Magnetic moments of Sr2GdAu2 (Pnnm)

The starting structure is that of Li2Sr3 (P42/mnm), with the Sr on one of its sites replaced by Gd, and Li replaced by Au.

Method
VASP relaxed the atoms and the lattice in PBE+U, with PBE PAW potentials (Sr_sv, Gd, Au), a 520 eV cutoff, Gaussian smearing of 0.1 eV, U = 6 eV on Gd f and 3×3×3 k-points along the computed cell's own vectors. The spins are collinear and spin–orbit coupling is left out, so no moment has an orbital part. An atom's moment is the part within a sphere round it, so the atoms' moments needn't add up to the cell's. In a test, a search of spin orders like the one below ended with antiparallel spins for three in four known antiferromagnets, and with parallel ones for seven in eight ferromagnets.

Computing times, on virtual CPUs of a shared server
Method | k-points | Work | Runs | Total CPU time
PBE+U (VASP) | 3×3×3 | 1 cell of 20 atoms, relaxed | 10 | 15 h
A total includes any relaxation, mostly from another method's geometry, and further runs for band edges, spin states, other properties or references, whose cells and meshes can differ.

The relaxed crystal lies within 0.1 Å of the higher symmetry P42/mnm. In a test of crystals so near a higher symmetry, about one in twenty had stopped over 1 meV per atom short of its minimum. The PBE+U formation energy is against the pure elements, each relaxed by the same method, and has no fitted corrections. In a test on known compounds, such values lay typically 0.05 eV per atom from measured enthalpies, and over 0.18 in one case of ten. It doesn't show whether the crystal is stable against other compounds.

Structure
The crystal is orthorhombic (Pnnm). Its 20-atom cell in extended XYZ format, in Å:
20
Lattice="8.5382 0 0 0 8.504 0 0 0 8.378" pbc="T T T"
Sr 5.581 5.548 0
Sr 7.227 1.296 4.189
Sr 1.311 7.208 4.189
Sr 2.958 2.956 0
Sr 4.269 0 6.287
Sr 4.269 0 2.091
Sr 0 4.252 6.28
Sr 0 4.252 2.098
Gd 1.287 7.225 0
Gd 5.556 5.531 4.189
Gd 2.982 2.973 4.189
Gd 7.251 1.279 0
Au 7.383 7.352 6.4
Au 1.155 1.152 6.4
Au 3.114 5.404 2.211
Au 5.424 3.1 2.211
Au 7.383 7.352 1.978
Au 5.424 3.1 6.167
Au 3.114 5.404 6.167
Au 1.155 1.152 1.978

Spin moments in μB, in the same order of atoms:
PBE+U: −0.01 0.01 −0.01 0.01 0.00 0.00 0.00 0.00 7.01 7.01 −7.01 −7.01 0.00 0.00 0.00 0.00 0.00 0.00 0.00 0.00

Results
Net spin moment of the 20-atom cell: PBE+U gives 0.00 μB
Formation energy: PBE+U gives −0.606 eV/atom
Volume: PBE+U gives 30.42 Å³ per atom

In PBE+U the state given has antiparallel spins that cancel, and no gap or one of under 0.1 eV. Its spins started with sizes of 7 μB on Gd. The crystal was first relaxed from a start with parallel spins, and two other patterns of signs were then tried at that geometry. The lower lay 13 meV per atom of Gd below the first state, so it was relaxed in its turn and is the one given. The first had parallel spins, with a net moment of 30.00 μB for this cell. An order that wasn't tried may lie lower. The relaxation kept the symmetry of the atoms and their starting spins. Any distortions of under 0.02 Å were then averaged out. The crystal started in the space group P42/mnm and ended in Pnnm. That change may belong to this one state at 0 K, and need not be seen in a sample.